Crystal record: Hf3Mn2Ir (P4/mmm)

The starting structure is a calculated one from the Alexandria database (agm005786447).

How was it computed?
r2SCAN: meta-GGA DFT (our DFT code), gave the structure
PBEsol: plane-wave DFT (our DFT code), relaxed for itself
MACE-MPA-0: machine-learned potential, relaxed for itself
vdW-DF-cx: plane-wave DFT (VASP), at the r2SCAN geometry

Computing times, on virtual CPUs of a shared AMD EPYC server
Method | k-points | One run
r2SCAN (our DFT code) | 13×13×4 | 74 s on 2 CPUs
r2SCAN (VASP) | 13×13×4 | not given
PBEsol (our DFT code) | 13×13×4 | 74 s on 1 CPU
vdW-DF-cx (VASP) | 13×13×4 | not given
SCAN+rVV10 (VASP) | 13×13×4 | not given
r2SCAN+rVV10 (our DFT code) | 13×13×4 | 49 s on 2 CPUs
MACE-MPA-0 | n/a | under 1 s on 1 CPU
One run is the wall time to compute the 6-atom cell from scratch, at fixed geometry with those k-points, plus any analysis of its bands, orbitals and charges, which differs between methods.

r2SCAN tends to overstate a metal's moments. The formation energy's elemental references include antiferromagnetic fcc Mn. The density of states is a broadened average over interpolated bands, and can be 20% or more from the value at the Fermi level itself. The spins were started parallel, and another order may lie lower.

What does the calculation predict?
Property | Method and value
Formation energy (eV/atom) | r2SCAN gives −0.382, PBEsol gives −0.446, MACE-MPA-0 gives −0.482
Bulk modulus (GPa) | PBEsol gives 191, MACE-MPA-0 gives 149
Density of states within 0.4 eV of E_F (states/eV per atom) | r2SCAN gives 0.64, PBEsol gives 0.79, vdW-DF-cx gives 0.83
Shear modulus (GPa) | PBEsol gives 72, MACE-MPA-0 gives 76

What is known of its stability?
At 0 K, PBEsol finds no imaginary vibration at the zone centre.

Where are the atoms?
The crystal is tetragonal (P4/mmm). Its primitive cell in fractional coordinates:
a, b, c = 3.181, 3.181, 9.58 Å; α, β, γ = 90°, 90°, 90°
Mn 0.5 0.5 0.167
Mn 0.5 0.5 0.833
Hf 0 0 0
Hf 0 0 0.323
Hf 0 0 0.677
Ir 0.5 0.5 0.5